Relaxed structures: LaAlO3

In LaAlO3, a fraction x of the Al atoms was replaced by Fe. Every composition used one cell of 20 atoms with 4 of these sites, and the atoms and the lattice relaxed.

La2AlFeO6 (P4/mmm), spin-polarized, relaxed in PBE (VASP):
{"group": "P4/mmm", "cell": {"a": 5.417, "c": 3.8}, "sites": [["Al", "1c", 0.5, 0.5, 0], ["Fe", "1a", 0, 0, 0], ["La", "2e", 0, 0.5, 0.5], ["O", "1b", 0, 0, 0.5], ["O", "1d", 0.5, 0.5, 0.5], ["O", "4j", 0.2527, 0.2527, 0]]}
